Relaxed structures: Ge5SiN8

The amount of O in Ge5SiN8 was varied, by putting it in place of one N atom (next to 2 Ge and 1 Si) in cells of 28 and 14 atoms. In each cell the atoms and the lattice relaxed.

O substituting for N (next to 2 Ge and 1 Si) in Ge5SiN8 (I-4), 6.25% O, spin-polarized, relaxed in r2SCAN (VASP):
28
Lattice="0.0109 -0.0015 6.6721 -6.8924 0.0831 -0.011 0.0832 -6.8134 0.0015" pbc="T T T"
Si -3.305 -3.443 0.019
N -6.608 -4.763 0.612
N -0.203 -1.844 0.677
Ge -5.1 -5.823 0.847
Ge -1.739 -0.861 0.846
N -3.274 -1.939 0.944
N -3.546 -4.815 1.039
Ge 0.033 -3.363 1.688
N -1.377 -6.585 2.323
N -5.442 -0.105 2.341
Ge -2.452 -5.094 2.487
Ge -4.34 -1.634 2.474
N -1.478 -3.558 2.707
N -5.358 -3.136 2.752
Si 0.06 -6.788 3.297
N -3.532 -5.323 3.927
N -3.292 -1.499 3.996
Ge -5.047 -4.326 4.124
Ge -1.729 -2.484 4.175
N -6.627 -5.273 4.286
N -0.296 -1.34 4.302
Ge -3.448 0.031 5.026
N -1.872 -3.565 5.695
O -4.612 -3.54 5.695
Ge -0.788 -5.083 5.815
Ge -6.069 -1.558 5.777
N -4.991 -0.043 6.017
N -1.858 -6.573 6.06

O substituting for N (next to 2 Ge and 1 Si) in Ge5SiN8 (I-4), 12.5% O, relaxed in r2SCAN (VASP):
14
Lattice="-3.5188 3.5374 3.3011 3.539 -3.5166 3.2999 3.4041 3.4006 -3.2797" pbc="T T T"
O 2.111 3.31 -0.986
Ge 0.833 5.263 -0.846
Si 3.456 3.357 0.013
N -0.249 4.994 0.628
N 0.132 1.963 0.672
Ge 1.695 0.942 0.859
N 3.161 2.044 1.061
Ge -0.06 3.509 1.691
N 1.505 -0.209 2.339
Ge 2.598 -1.753 2.462
N -1.62 3.464 2.657
N 1.433 3.688 2.771
Ge 1.733 2.424 4.085
N 0.122 1.473 4.204

O substituting for N (next to 2 Ge and 1 Si) in Ge5SiN8 (I-4), 12.5% O, relaxed in LDA (VASP):
14
Lattice="-3.4746 3.5138 3.2766 3.4917 -3.4876 3.2666 3.3846 3.3957 -3.2497" pbc="T T T"
O 2.058 3.307 -0.964
Ge 0.88 5.245 -0.832
Si 3.426 3.358 0.017
N -0.208 4.977 0.626
N 0.123 1.945 0.684
Ge 1.688 0.949 0.854
N 3.158 2.029 1.05
Ge -0.044 3.496 1.677
N 1.493 -0.197 2.32
Ge 2.561 -1.74 2.441
N -1.606 3.475 2.618
N 1.442 3.669 2.743
Ge 1.722 2.409 4.048
N 0.103 1.483 4.157
